Relaxed structures: Bi2O2Te

In Bi2O2Te, one O atom in 10 was replaced by Cl or Se. All runs used one cell of 25 atoms, in which the atoms and the lattice relaxed.

Bi2O2Te (I4/mmm), relaxed in r2SCAN+D3(BJ):
{"group": "I4/mmm", "cell": {"a": 3.971, "c": 12.679}, "sites": [["Bi", "4e", 0, 0, 0.3467], ["O", "4d", 0, 0.5, 0.25], ["Te", "2a", 0, 0, 0]]}

Cl substituting for O in Bi2O2Te (I4/mmm), 1 in 10, relaxed in r2SCAN:
{"group": "I-4", "cell": {"a": 9.154, "c": 12.998}, "sites": [["Bi", "4e", 0, 0, 0.3437], ["Bi", "8g", 0.1066, 0.2997, 0.1608], ["Bi", "8g", 0.1448, 0.2772, 0.8651], ["Cl", "2d", 0, 0.5, 0.75], ["O", "2c", 0, 0.5, 0.25], ["O", "8g", 0.1001, 0.7994, 0.2474], ["O", "8g", 0.1187, 0.814, 0.7389], ["Te", "2a", 0, 0, 0], ["Te", "8g", 0.101, 0.3022, 0.5019]]}

Cl substituting for O in Bi2O2Te (I4/mmm), 1 in 10, relaxed in PBEsol:
{"group": "I-4", "cell": {"a": 9.059, "c": 12.736}, "sites": [["Bi", "4e", 0, 0, 0.3465], ["Bi", "8g", 0.106, 0.7001, 0.8425], ["Bi", "8g", 0.136, 0.7227, 0.1361], ["Cl", "2c", 0, 0.5, 0.25], ["O", "2d", 0, 0.5, 0.75], ["O", "8g", 0.0983, 0.2008, 0.7515], ["O", "8g", 0.1116, 0.191, 0.2573], ["Te", "2a", 0, 0, 0], ["Te", "8g", 0.0989, 0.6981, 0.4983]]}

Cl substituting for O in Bi2O2Te (I4/mmm), 1 in 10, relaxed in r2SCAN+D3(BJ):
{"group": "I-4", "cell": {"a": 9.097, "c": 12.859}, "sites": [["Bi", "4e", 0, 0, 0.345], ["Bi", "8g", 0.1066, 0.7002, 0.8407], ["Bi", "8g", 0.1421, 0.7226, 0.1352], ["Cl", "2c", 0, 0.5, 0.25], ["O", "2d", 0, 0.5, 0.75], ["O", "8g", 0.0997, 0.2008, 0.7521], ["O", "8g", 0.1167, 0.1875, 0.2599], ["Te", "2a", 0, 0, 0], ["Te", "8g", 0.1002, 0.6981, 0.4979]]}

Se substituting for O in Bi2O2Te (I4/mmm), 1 in 10, relaxed in r2SCAN:
{"group": "I-4", "cell": {"a": 9.158, "c": 13.023}, "sites": [["Bi", "4e", 0, 0, 0.3461], ["Bi", "8g", 0.1052, 0.298, 0.1623], ["Bi", "8g", 0.1422, 0.2853, 0.864], ["O", "2c", 0, 0.5, 0.25], ["O", "8g", 0.1026, 0.7965, 0.2479], ["O", "8g", 0.1199, 0.8186, 0.738], ["Se", "2d", 0, 0.5, 0.75], ["Te", "2a", 0, 0, 0], ["Te", "8g", 0.0953, 0.2995, 0.5086]]}

Se substituting for O in Bi2O2Te (I4/mmm), 1 in 10, relaxed in PBEsol:
{"group": "I-4", "cell": {"a": 9.075, "c": 12.796}, "sites": [["Bi", "4e", 0, 0, 0.3474], ["Bi", "8g", 0.1048, 0.7017, 0.1591], ["Bi", "8g", 0.1358, 0.7168, 0.8641], ["O", "2c", 0, 0.5, 0.25], ["O", "8g", 0.1012, 0.2028, 0.2491], ["O", "8g", 0.1143, 0.1851, 0.7414], ["Se", "2d", 0, 0.5, 0.75], ["Te", "2a", 0, 0, 0], ["Te", "8g", 0.0942, 0.6981, 0.5075]]}

Se substituting for O in Bi2O2Te (I4/mmm), 1 in 10, relaxed in r2SCAN+D3(BJ):
{"group": "I-4", "cell": {"a": 9.105, "c": 12.895}, "sites": [["Bi", "4e", 0, 0, 0.3468], ["Bi", "8g", 0.1051, 0.2981, 0.1609], ["Bi", "8g", 0.1399, 0.2846, 0.8641], ["O", "2c", 0, 0.5, 0.25], ["O", "8g", 0.1024, 0.7969, 0.2482], ["O", "8g", 0.1181, 0.8174, 0.7393], ["Se", "2d", 0, 0.5, 0.75], ["Te", "2a", 0, 0, 0], ["Te", "8g", 0.0948, 0.2993, 0.5078]]}
